K2NaLiAu4S4 (Imm2)

K2NaLiAu4S4 was modelled from KNaAu2S2 (Amm2; itself made from KAuS by substitution) by replacing 50% of the Na by Li in an ordered pattern.

How was it computed?
PBE: plane-wave DFT (our DFT code), gave the structure
HSE06: hybrid DFT (VASP), at the PBE geometry
MACE-MPA-0: machine-learned potential, relaxed for itself

Computing times, on virtual CPUs of a shared Intel Xeon (Granite Rapids) server
Method | k-points | One run
PBE (our DFT code) | 4×4×4 | 2 min on 1 CPU
rSCAN (Quantum ESPRESSO) | 4×4×4 | not given
HSE06 (VASP) | 2×2×2 | not given
MACE-MPA-0 | n/a | under 1 s on 1 CPU
One run is the wall time to compute the 12-atom cell from scratch, at fixed geometry with those k-points, plus any analysis of its bands, orbitals and charges, which differs between methods.

A machine-learned potential finds that this structure, once disturbed, distorts and gains at least 24 meV per atom. The formation energy's elemental references include the S8 molecule.

Where are the atoms?
The crystal is orthorhombic (Imm2). Its primitive cell in extended XYZ format, in Å:
12
Lattice="0 5.9698 0 0 0 -7.881 -7.0068 2.9849 -3.9405" pbc="T T T"
Li -3.503 2.985 -9.761
Na -3.503 5.97 -5.027
S -0.331 5.97 -6.223
S -6.676 5.97 -6.223
S -3.503 2.985 -4.944
S -3.503 5.97 -9.617
K -6.781 2.985 -6.958
K -0.226 2.985 -6.958
Au -5.42 2.985 -3.611
Au -5.105 5.97 -7.937
Au -1.587 2.985 -3.611
Au -1.902 5.97 -7.937

What does the calculation predict?
Property | Method and value
Band gap (eV) | PBE gives 2.13, HSE06 gives 3.17
Formation energy (eV/atom) | PBE gives −0.690, MACE-MPA-0 gives −0.671
Volume per atom (Å³) | PBE gives 27.47, MACE-MPA-0 gives 27.94
Harmonic-mean electron mass (m_e) | PBE gives 1.553

In PBE the gap is indirect; the valence edge is mainly S p and Au d. In Quantum ESPRESSO, PBE gives a harmonic-mean electron mass of 2.029 m_e.

What is known of its stability?
At 0 K, PBE finds it unstable, with imaginary vibration at the zone centre (down to 202i cm⁻¹).